Relaxed structures: AgCuAl2

Biaxial strain was applied to AgCuAl2 in the (10-10) plane. Positive strain is tensile. Indices refer to the conventional cell of the ordered crystal (P-6m2). The atoms and the rest of the lattice relaxed, so that the only stress is the imposed one.

AgCuAl2 (P-6m2), +1% biaxial strain in the (10-10) plane, relaxed in PBEsol:
{"group": "Amm2", "cell": {"a": 8.472, "b": 2.878, "c": 4.896}, "sites": [["Ag", "2b", 0.5, 0, 0.333], ["Al", "4c", 0.2325, 0, 0.9997], ["Cu", "2a", 0, 0, 0.3342]]}

AgCuAl2 (P-6m2), +2% biaxial strain in the (10-10) plane, relaxed in PBEsol:
{"group": "Amm2", "cell": {"a": 8.556, "b": 2.907, "c": 4.857}, "sites": [["Ag", "2b", 0.5, 0, 0.3327], ["Al", "4c", 0.2323, 0, 0.9995], ["Cu", "2a", 0, 0, 0.335]]}

AgCuAl2 (P-6m2), +3% biaxial strain in the (10-10) plane, relaxed in PBEsol:
{"group": "Amm2", "cell": {"a": 8.64, "b": 2.935, "c": 4.826}, "sites": [["Ag", "2b", 0.5, 0, 0.6677], ["Al", "4c", 0.232, 0, 0.0007], ["Cu", "2a", 0, 0, 0.6643]]}

AgCuAl2 (P-6m2), +3% biaxial strain in the (10-10) plane, other dimensions held, relaxed in PBEsol:
{"group": "Amm2", "cell": {"a": 8.64, "b": 2.935, "c": 4.936}, "sites": [["Ag", "2b", 0.5, 0, 0.6681], ["Al", "4c", 0.2318, 0, 0], ["Cu", "2a", 0, 0, 0.6653]]}
